Relaxed structures: Mn2Fe5Co

Films of Mn2Fe5Co with (11-20) faces were cut to different thicknesses. Each has the bulk's composition, and bare surfaces. The in-plane lattice was held at the bulk's, and all atoms relaxed.

Mn2Fe5Co (P3m1), relaxed in r2SCAN:
{"group": "P3m1", "cell": {"a": 2.441, "c": 15.487}, "sites": [["Co", "1b", "1/3", "2/3", 0.8752], ["Fe", "1b", "1/3", "2/3", 0.1251], ["Fe", "1b", "1/3", "2/3", 0.3745], ["Fe", "1b", "1/3", "2/3", 0.6254], ["Fe", "1c", "2/3", "1/3", 0.2503], ["Fe", "1c", "2/3", "1/3", 0.7484], ["Mn", "1c", "2/3", "1/3", 0.0014], ["Mn", "1c", "2/3", "1/3", 0.4997]]}

The (11-20) surface of Mn2Fe5Co (P3m1), 4.9 Å film, spin-polarized, relaxed in PBEsol (doubtful):
32
Lattice="15.4599 0 0 0 4.2184 0 0 0 16.6526" pbc="T T F"
Fe 5.691 1.418 6.329
Fe 9.807 1.399 6.339
Fe 3.882 3.49 6.345
Mn 7.754 2.865 6.439
Fe 11.508 3.557 6.387
Fe 13.438 0.829 6.5
Mn 0.019 2.314 6.468
Co 1.994 0.832 6.555
Mn 15.452 0.2 7.643
Mn 7.716 0.852 7.597
Fe 5.815 3.516 7.621
Fe 9.619 3.571 7.643
Fe 3.901 1.41 7.664
Fe 11.576 1.515 7.68
Co 1.935 2.985 7.658
Fe 13.573 2.995 7.757
Fe 13.573 0.886 8.896
Co 1.935 0.876 8.994
Fe 5.815 1.407 9.032
Fe 9.619 1.461 9.009
Mn 15.452 2.309 9.01
Fe 3.901 3.519 8.989
Fe 11.576 3.624 8.973
Mn 7.716 2.961 9.055
Co 1.994 2.942 10.097
Mn 0.019 0.205 10.185
Mn 7.754 0.756 10.214
Fe 13.438 2.938 10.153
Fe 3.882 1.381 10.308
Fe 11.508 1.448 10.266
Fe 5.691 3.527 10.324
Fe 9.807 3.508 10.314

The (11-20) surface of Mn2Fe5Co (P3m1), 6.1 Å film, spin-polarized, relaxed in PBEsol (doubtful):
40
Lattice="15.4599 0 0 0 4.2184 0 0 0 17.8701" pbc="T T F"
Mn 0.012 3.47 6.44
Fe 5.758 0.746 6.514
Co 1.981 0.777 6.533
Fe 9.725 0.776 6.521
Fe 13.445 0.784 6.525
Fe 3.829 3.444 6.476
Mn 7.75 3.418 6.466
Fe 11.598 3.435 6.495
Fe 3.89 1.357 7.682
Mn 7.732 1.351 7.7
Fe 11.593 1.404 7.729
Mn 15.421 1.381 7.694
Co 1.921 2.843 7.687
Fe 5.818 2.843 7.703
Fe 9.674 2.847 7.722
Fe 13.53 2.857 7.717
Co 1.9 0.723 8.935
Fe 5.818 0.686 8.935
Fe 9.653 0.693 8.935
Fe 13.526 0.71 8.935
Fe 3.888 3.519 8.935
Mn 7.743 3.487 8.935
Mn 15.445 3.53 8.935
Fe 11.599 3.551 8.935
Fe 11.593 1.404 10.141
Fe 9.674 2.847 10.148
Fe 3.89 1.357 10.188
Mn 7.732 1.351 10.17
Mn 15.421 1.381 10.176
Co 1.921 2.843 10.183
Fe 5.818 2.843 10.167
Fe 13.53 2.857 10.153
Co 1.981 0.777 11.337
Fe 9.725 0.776 11.349
Fe 13.445 0.784 11.345
Fe 5.758 0.746 11.356
Fe 3.829 3.444 11.394
Mn 7.75 3.418 11.404
Fe 11.598 3.435 11.375
Mn 0.012 3.47 11.43
